Relaxed structures: Ti2WMoS8

In Ti2WMoS8, one S atom in 24 (site 5 of 8) was replaced by Cl or As. All runs used one cell of 36 atoms, in which the atoms and the lattice relaxed.

Cl substituting for S (site 5 of 8) in Ti2WMoS8 (P3m1), 1 in 24, relaxed in PBE+D3(BJ) (VASP):
{"group": "P31m", "cell": {"a": 5.573, "c": 23.625}, "sites": [["Cl", "1a", 0, 0, 0.8045], ["Mo", "1a", 0, 0, 0.1254], ["Mo", "2b", "1/3", "2/3", 0.1253], ["S", "1a", 0, 0, 0.3117], ["S", "1a", 0, 0, 0.4409], ["S", "1a", 0, 0, 0.9362], ["S", "2b", "1/3", "2/3", 0.3118], ["S", "2b", "1/3", "2/3", 0.4409], ["S", "2b", "1/3", "2/3", 0.8063], ["S", "2b", "1/3", "2/3", 0.9394], ["S", "3c", 0, 0.6661, 0.6906], ["S", "3c", 0, 0.6666, 0.1909], ["S", "3c", 0, 0.6669, 0.0602], ["S", "3c", 0, 0.667, 0.5617], ["Ti", "1a", 0, 0, 0.6253], ["Ti", "2b", "1/3", "2/3", 0.625], ["Ti", "3c", 0, 0.6667, 0.3766], ["W", "3c", 0, 0.6571, 0.8729]]}

As substituting for S (site 5 of 8) in Ti2WMoS8 (P3m1), 1 in 24, relaxed in PBE+D3(BJ) (VASP):
{"group": "P31m", "cell": {"a": 5.594, "c": 23.552}, "sites": [["As", "1a", 0, 0, 0.8005], ["Mo", "1a", 0, 0, 0.1246], ["Mo", "2b", "1/3", "2/3", 0.1245], ["S", "1a", 0, 0, 0.3119], ["S", "1a", 0, 0, 0.4411], ["S", "1a", 0, 0, 0.9374], ["S", "2b", "1/3", "2/3", 0.3119], ["S", "2b", "1/3", "2/3", 0.4411], ["S", "2b", "1/3", "2/3", 0.8084], ["S", "2b", "1/3", "2/3", 0.9396], ["S", "3c", 0, 0.663, 0.5619], ["S", "3c", 0, 0.6665, 0.1899], ["S", "3c", 0, 0.667, 0.0595], ["S", "3c", 0, 0.6707, 0.6907], ["Ti", "1a", 0, 0, 0.6223], ["Ti", "2b", "1/3", "2/3", 0.6277], ["Ti", "3c", 0, 0.6668, 0.3766], ["W", "3c", 0, 0.6626, 0.8735]]}
